Mg2CuZnO4 (Cmmm)

This crystal was built from Mg3ZnO4 (Cmmm; itself made from MgO by substitution) by replacing 33.3% of the Mg by Sn in an ordered pattern, then replacing Sn by Cu.

Method
r2SCAN: meta-GGA DFT (VASP), gave the structure
PBEsol: plane-wave DFT (Quantum ESPRESSO), relaxed for itself
MACE-MPA-0: machine-learned potential, relaxed for itself

Computing times, on virtual CPUs of a shared server
Method | k-points | One run
r2SCAN (VASP) | 7×7×12 | not given
PBEsol (Quantum ESPRESSO) | 7×7×12 | 1.8 min on 6 CPUs
rSCAN (VASP) | 7×7×12 | not given
MACE-MPA-0 | n/a | under 1 s on 1 CPU
One run is the wall time to compute the 8-atom cell from scratch, at fixed geometry with those k-points, plus any analysis of its bands, orbitals and charges, which differs between methods.

The density of states is a broadened average over interpolated bands, and can be 20% or more from the value at the Fermi level itself.

Structure
The crystal is orthorhombic (Cmmm). Its primitive cell in JSON:
{"lattice_angstrom": [[3.0099, -4.1634, 0.0], [3.0099, 4.1634, 0.0], [0.0, 0.0, 3.0046]], "species": ["O", "O", "O", "O", "Cu", "Mg", "Mg", "Zn"], "fractional": [[0.2544, 0.7456, 0.0], [0.7456, 0.2544, 0.0], [0.2409, 0.2409, 0.5], [0.7591, 0.7591, 0.5], [0.5, 0.5, 0.0], [0.0, 0.5, 0.5], [0.5, 0.0, 0.5], [0.0, 0.0, 0.0]]}

Stability
At 0 K, MACE-MPA-0 finds it unstable, with imaginary vibration at the zone centre (down to 114i cm⁻¹).

Properties
Formation energy (eV/atom): r2SCAN gives −2.034, PBEsol gives −1.829, MACE-MPA-0 gives −1.908
Volume per atom (Å³): r2SCAN gives 9.41, PBEsol gives 9.44, MACE-MPA-0 gives 9.84
Density of states at E_F (states/eV per atom): r2SCAN gives 0.44, PBEsol gives 0.43

It has no band gap in r2SCAN, and the states at the Fermi level are mainly Cu d and O p.

Experiment
A sample of this composition has been made, with a cell that fits Fm-3m (Sun et al., 2024).